Crystal record: Ca3YLu2Co6 (Cmmm)

Ca3YLu2Co6 was built from CaYRh2 (P4/mmm) by replacing 66.7% of the Y by Lu in an ordered pattern, then replacing Rh by Co.

Method
r2SCAN: meta-GGA DFT, gave the structure
HSE12: hybrid DFT, relaxed for itself
PBEsol: plane-wave DFT, relaxed for itself
PET-OMat-S: machine-learned potential, relaxed for itself

Computing times, on virtual CPUs of a shared AMD EPYC server
Method | k-points | One run
r2SCAN | 6×4×6 | 2.3 min on 1 CPU
PBEsol | 6×4×6 | 74 s on 1 CPU
r2SCAN+rVV10 | 6×4×6 | 87 s on 1 CPU
HSE12 | 6×4×6 | 2.9 min on 8 CPUs
PET-OMat-S | n/a | under 1 s on 1 CPU
One run is the wall time to compute the 12-atom cell from scratch, at fixed geometry with those k-points, plus any analysis of its bands, orbitals and charges, which differs between methods.

The properties listed below are for a state with no moment on Co. HSE12 tends to make a metal's bands too wide and its moments too large, so a GGA is often nearer to measurement. HSE12 is a refit of the screened hybrid HSE06, with more exact exchange. The density of states is a broadened average over interpolated bands, and can be 20% or more from the value at the Fermi level itself.

Properties
Property | r2SCAN | HSE12 | PBEsol | PET-OMat-S
Formation energy (eV/atom) | 0.296 | n/a | 0.171 | 0.122
Volume per atom (Å³) | 18.09 | 18.14 | 17.54 | 18.98
Bulk modulus (GPa) | n/a | n/a | 75 | 43
Density of states within 0.4 eV of E_F (states/eV per atom) | 0.82 | 0.43 | 1.39 | n/a
Shear modulus (GPa) | n/a | n/a | 39 | 29
Debye temperature from elasticity (K) | n/a | n/a | 298 | 258

It has no band gap in r2SCAN. It has none in HSE12 either.

Stability
At 0 K, r2SCAN finds no imaginary vibration at the zone centre. In r2SCAN it is unstable against its elements.

Structure
The crystal is orthorhombic (Cmmm). Its primitive cell in extended XYZ format, in Å:
12
Lattice="-3.2929 -3.2929 0 0 0 -6.654 6.5989 -3.306 0" pbc="T T T"
Ca 0.002 -0.002 0
Ca 3.299 -3.299 0
Ca 0.004 -3.297 0
Lu 3.297 -6.59 -3.327
Lu 3.31 -3.31 -3.327
Y 0.004 -3.297 -3.327
Co 4.933 -4.933 -4.8
Co 1.675 -4.967 -4.8
Co 1.651 -1.651 -4.81
Co 4.933 -4.933 -1.854
Co 1.675 -4.967 -1.854
Co 1.651 -1.651 -1.844